Computed properties of NbRu3O8 (Pmmm)

This crystal was built from NbIr3O8 (Pmmm; itself made from IrO2 by substitution) by replacing Ir by Ru.

How was it computed?
The geometry is from PBEsol (VASP, 520 eV cutoff) under symmetry constraints. Values from the machine-learned potential SevenNet-l3i5 and LAK (VASP) follow a separate relaxation.

Computing times, on virtual CPUs of a shared server
Method | k-points | One run
PBEsol (VASP) | 11×5×5 | 2.2 min on 2 CPUs
LAK (VASP) | 11×5×5 | 2.3 min on 6 CPUs
SevenNet-l3i5 | n/a | under 1 s on 1 CPU
One run is the wall time to compute the 12-atom cell from scratch, at fixed geometry with those k-points, plus any analysis of its bands, orbitals and charges, which differs between methods.

A machine-learned potential finds that this structure, once disturbed, distorts and gains at least 5 meV per atom. The density of states is a broadened average over interpolated bands, and can be 20% or more from the value at the Fermi level itself.

Where are the atoms?
data_NbRu3O8
_symmetry_space_group_name_H-M 'Pmmm'
_symmetry_Int_Tables_number 47
_cell_length_a 3.097
_cell_length_b 6.408
_cell_length_c 6.447
_cell_angle_alpha 90
_cell_angle_beta 90
_cell_angle_gamma 90
loop_
_atom_site_label
_atom_site_fract_x
_atom_site_fract_y
_atom_site_fract_z
O1 0 0.3066 0
O2 0.5 0.5 0.3036
O3 0 0.1927 0.5
O4 0.5 0 0.1944
Nb1 0 0 0
Ru1 0.5 0.5 0
Ru2 0.5 0 0.5
Ru3 0 0.5 0.5

What does the calculation predict?
Property | PBEsol | SevenNet-l3i5 | LAK
Formation energy (eV/atom) | −1.536 | n/a | n/a
Volume per atom (Å³) | 10.66 | 11.09 | 11.20
Bulk modulus (GPa) | n/a | 248 | n/a
Density of states within 0.4 eV of E_F (states/eV per atom) | 0.62 | n/a | 0.52

It has no band gap in PBEsol, and the states at the Fermi level are mainly Ru d and O p.

What is known of its stability?
At 0 K, SevenNet-l3i5 finds it unstable, with imaginary vibration in a supercell of 24 atoms (down to 67i cm⁻¹).